Relaxed structures: TaCrAlC

In TaCrAlC at 15 GPa, every Al atom was replaced by Si or Ti. Each began in the structure of TaCrAlC, and the atoms and the lattice relaxed at 15 GPa within its symmetry.

TaCrSiC (P-3m1), at 15 GPa, relaxed in r2SCAN (VASP):
{"group": "P-3m1", "cell": {"a": 2.989, "c": 11.852}, "sites": [["C", "1a", 0, 0, 0], ["C", "1b", 0, 0, 0.5], ["Cr", "2d", "1/3", "2/3", 0.0835], ["Si", "2d", "1/3", "2/3", 0.7746], ["Ta", "2d", "1/3", "2/3", 0.3926]]}

TaCrSiC (P-3m1), at 15 GPa, relaxed in PBEsol (VASP):
{"group": "P-3m1", "cell": {"a": 2.954, "c": 11.956}, "sites": [["C", "1a", 0, 0, 0], ["C", "1b", 0, 0, 0.5], ["Cr", "2d", "1/3", "2/3", 0.0824], ["Si", "2d", "1/3", "2/3", 0.7747], ["Ta", "2d", "1/3", "2/3", 0.3932]]}

TaCrTiC (P-3m1), at 15 GPa, relaxed in r2SCAN (VASP):
{"group": "P-3m1", "cell": {"a": 2.922, "c": 13.467}, "sites": [["C", "1a", 0, 0, 0], ["C", "1b", 0, 0, 0.5], ["Cr", "2d", "1/3", "2/3", 0.0761], ["Ta", "2d", "1/3", "2/3", 0.4023], ["Ti", "2d", "1/3", "2/3", 0.7706]]}

TaCrTiC (P-3m1), at 15 GPa, relaxed in PBEsol (VASP):
{"group": "P-3m1", "cell": {"a": 2.899, "c": 13.373}, "sites": [["C", "1a", 0, 0, 0], ["C", "1b", 0, 0, 0.5], ["Cr", "2d", "1/3", "2/3", 0.0758], ["Ta", "2d", "1/3", "2/3", 0.4018], ["Ti", "2d", "1/3", "2/3", 0.7706]]}
